Relaxed structures: Mo2RuRh3Si2

A uniaxial stress strained Mo2RuRh3Si2 along [110]. Positive strain is tensile. Indices refer to the conventional cell of the ordered crystal (I4mm). On the tetragonal axes of the simpler crystal in which Rh and Ru aren't told apart, [110] is of the type <100>. The atoms and the rest of the lattice relaxed, so that the only stress is the imposed one.

Mo2RuRh3Si2 (I4mm), -0.8% uniaxial strain along [110], relaxed in r2SCAN:
{"group": "Fmm2", "cell": {"a": 5.536, "b": 5.584, "c": 13.895}, "sites": [["Mo", "8b", 0.25, 0.25, 0.0018], ["Rh", "4a", 0, 0, 0.3543], ["Rh", "4a", 0, 0, 0.6446], ["Rh", "4a", 0, 0, 0.8558], ["Ru", "4a", 0, 0, 0.1441], ["Si", "8b", 0.25, 0.25, 0.2487]]}

Mo2RuRh3Si2 (I4mm), -0.8% uniaxial strain along [110], relaxed in PBEsol:
{"group": "Fmm2", "cell": {"a": 5.521, "b": 5.569, "c": 13.813}, "sites": [["Mo", "8b", 0.25, 0.25, 0.0017], ["Rh", "4a", 0, 0, 0.3554], ["Rh", "4a", 0, 0, 0.6432], ["Rh", "4a", 0, 0, 0.8568], ["Ru", "4a", 0, 0, 0.1434], ["Si", "8b", 0.25, 0.25, 0.2488]]}

Mo2RuRh3Si2 (I4mm), -1.6% uniaxial strain along [110], relaxed in r2SCAN:
{"group": "Fmm2", "cell": {"a": 5.491, "b": 5.588, "c": 13.937}, "sites": [["Mo", "8b", 0.25, 0.25, 0.0018], ["Rh", "4a", 0, 0, 0.3543], ["Rh", "4a", 0, 0, 0.6443], ["Rh", "4a", 0, 0, 0.8558], ["Ru", "4a", 0, 0, 0.1443], ["Si", "8b", 0.25, 0.25, 0.2488]]}

Mo2RuRh3Si2 (I4mm), -1.6% uniaxial strain along [110], relaxed in PBEsol:
{"group": "Fmm2", "cell": {"a": 5.477, "b": 5.573, "c": 13.856}, "sites": [["Mo", "8b", 0.25, 0.25, 0.0017], ["Rh", "4a", 0, 0, 0.3555], ["Rh", "4a", 0, 0, 0.643], ["Rh", "4a", 0, 0, 0.8569], ["Ru", "4a", 0, 0, 0.1436], ["Si", "8b", 0.25, 0.25, 0.2488]]}

Mo2RuRh3Si2 (I4mm), -2.4% uniaxial strain along [110], relaxed in r2SCAN:
{"group": "Fmm2", "cell": {"a": 5.446, "b": 5.592, "c": 13.98}, "sites": [["Mo", "8b", 0.25, 0.25, 0.0018], ["Rh", "4a", 0, 0, 0.3544], ["Rh", "4a", 0, 0, 0.644], ["Rh", "4a", 0, 0, 0.8559], ["Ru", "4a", 0, 0, 0.1445], ["Si", "8b", 0.25, 0.25, 0.2488]]}

Mo2RuRh3Si2 (I4mm), -2.4% uniaxial strain along [110], relaxed in PBEsol:
{"group": "Fmm2", "cell": {"a": 5.432, "b": 5.576, "c": 13.901}, "sites": [["Mo", "8b", 0.25, 0.25, 0.0017], ["Rh", "4a", 0, 0, 0.3555], ["Rh", "4a", 0, 0, 0.6426], ["Rh", "4a", 0, 0, 0.857], ["Ru", "4a", 0, 0, 0.1439], ["Si", "8b", 0.25, 0.25, 0.2488]]}

Mo2RuRh3Si2 (I4mm), -2.4% uniaxial strain along [110], other dimensions held, relaxed in r2SCAN:
{"group": "Fmm2", "cell": {"a": 5.446, "b": 5.58, "c": 13.854}, "sites": [["Mo", "8b", 0.25, 0.25, 0.0017], ["Rh", "4a", 0, 0, 0.3546], ["Rh", "4a", 0, 0, 0.6442], ["Rh", "4a", 0, 0, 0.856], ["Ru", "4a", 0, 0, 0.1441], ["Si", "8b", 0.25, 0.25, 0.2488]]}

Mo2RuRh3Si2 (I4mm), -2.4% uniaxial strain along [110], other dimensions held, relaxed in PBEsol:
{"group": "Fmm2", "cell": {"a": 5.432, "b": 5.566, "c": 13.77}, "sites": [["Mo", "8b", 0.25, 0.25, 0.0016], ["Rh", "4a", 0, 0, 0.3557], ["Rh", "4a", 0, 0, 0.6429], ["Rh", "4a", 0, 0, 0.857], ["Ru", "4a", 0, 0, 0.1434], ["Si", "8b", 0.25, 0.25, 0.2489]]}
